MgCd3S3Se (Pmmm)

This crystal was modelled from Cd4S3Se (Pmmm; itself made from CdS by substitution) by replacing 25% of the Cd by Mg in an ordered pattern.

VASP relaxed the cell in r2SCAN, with PBE PAW potentials (Mg, S, Se, Cd), a 450 eV cutoff, Gaussian smearing of 0.1 eV. A copy was also relaxed with the hybrid HSE06 (VASP) and PBEsol (VASP).

Computing times, on virtual CPUs of a shared Intel Xeon server
Method | k-points | One run
r2SCAN (VASP) | 10×7×5 | 3.8 min on 2 CPUs
PBEsol (VASP) | 10×7×5 | 2.7 min on 1 CPU
HSE06 (VASP) | 4×3×2 | 5.6 min on 16 CPUs
One run is the wall time to compute the 8-atom cell from scratch, at fixed geometry with those k-points, plus any analysis of its bands, orbitals and charges, which differs between methods. Semilocal runs correct the energies, forces and stresses of HSE06 (VASP) for a coarse k-mesh, and a single run's time leaves them out.

The formation energy's elemental references include the S8 molecule. The HSE06 k-mesh is coarse, which can put its gap about 0.05 eV off. The density of states is a broadened average over interpolated bands, and can be 20% or more from the value at the Fermi level itself.

The crystal is orthorhombic (Pmmm). Its primitive cell in extended XYZ format, in Å:
8
Lattice="3.8656 0 0 0 5.4669 0 0 0 7.7325" pbc="T T T"
S 1.933 0 5.853
S 0 2.733 3.866
S 1.933 0 1.88
Se 0 2.733 0
Mg 0 0 0
Cd 1.933 2.733 5.746
Cd 0 0 3.866
Cd 1.933 2.733 1.986

At 0 K, PBEsol finds no imaginary vibration at the zone centre. Its r2SCAN energy of mixing from Cd4S3Se and Mg4S3Se in the Pmmm structure is +20 meV/atom.

Property | Method and value
Band gap (eV) | r2SCAN gives 0.40, HSE06 gives 0.85, PBEsol gives 0.00
Formation energy (eV/atom) | r2SCAN gives −0.901, HSE06 gives −0.809, PBEsol gives −0.722
Volume per atom (Å³) | r2SCAN gives 20.43, HSE06 gives 20.37, PBEsol gives 19.92
Bulk modulus (GPa) | r2SCAN gives 79, PBEsol gives 80
Density of states within 0.4 eV of E_F (states/eV per atom) | PBEsol gives 0.16
Shear modulus (GPa) | r2SCAN gives 40, PBEsol gives 39

In r2SCAN the gap is indirect; the valence edge is mainly Se p and S p; the conduction edge is mainly Cd s.